Relaxed structures: RuPdSi4

The amount of As in RuPdSi4 was varied, by putting it in place of one Si atom (10-fold site) in cells of 42, 24 and 6 atoms. In each cell the atoms and the lattice relaxed.

As substituting for Si (10-fold site) in RuPdSi4 (R-3m), 3.57% As, relaxed in PBEsol (Quantum ESPRESSO):
{"group": "R3", "cell": {"a": 10.629, "c": 19.769}, "sites": [["As", "3a", 0, 0, 0.8736], ["Pd", "3a", 0, 0, 0.003], ["Pd", "9b", 0.0449, 0.236, 0.6662], ["Pd", "9b", 0.144, 0.7158, 0], ["Ru", "3a", 0, 0, 0.4986], ["Ru", "9b", 0.0456, 0.2376, 0.1676], ["Ru", "9b", 0.1393, 0.7149, 0.4992], ["Si", "3a", 0, 0, 0.1283], ["Si", "3a", 0, 0, 0.3772], ["Si", "3a", 0, 0, 0.6208], ["Si", "9b", 0.0469, 0.2383, 0.0453], ["Si", "9b", 0.0472, 0.237, 0.5384], ["Si", "9b", 0.048, 0.2402, 0.7929], ["Si", "9b", 0.0483, 0.2376, 0.2891], ["Si", "9b", 0.1401, 0.7162, 0.6231], ["Si", "9b", 0.1414, 0.7129, 0.3777], ["Si", "9b", 0.1421, 0.7125, 0.8719], ["Si", "9b", 0.1435, 0.7161, 0.1281]]}

As substituting for Si (10-fold site) in RuPdSi4 (R-3m), 6.25% As, relaxed in PBEsol (Quantum ESPRESSO):
{"group": "R3m", "cell": {"a": 8.055, "c": 19.758}, "sites": [["As", "3a", 0, 0, 0.127], ["Pd", "3a", 0, 0, 0.9977], ["Pd", "9b", 0.0017, 0.5009, 0.0002], ["Ru", "3a", 0, 0, 0.4983], ["Ru", "9b", 0.0043, 0.5022, 0.5009], ["Si", "3a", 0, 0, 0.3767], ["Si", "3a", 0, 0, 0.6218], ["Si", "3a", 0, 0, 0.872], ["Si", "9b", 0.0001, 0.5, 0.6224], ["Si", "9b", 0.0055, 0.5027, 0.3771], ["Si", "9b", 0.1673, 0.3346, 0.4619], ["Si", "9b", 0.169, 0.3379, 0.2064]]}

As substituting for Si (10-fold site) in RuPdSi4 (R-3m), 25% As, relaxed in PBEsol (Quantum ESPRESSO):
6
Lattice="-4.0695 0 0 2.0348 -3.5243 0 2.0348 1.1748 6.6501" pbc="T T T"
Si -2.035 -1.175 0.819
As 0 0 2.557
Ru 2.035 -1.175 3.357
Si 0 -2.35 4.161
Si 2.035 -1.175 5.754
Pd 0 -2.35 6.627
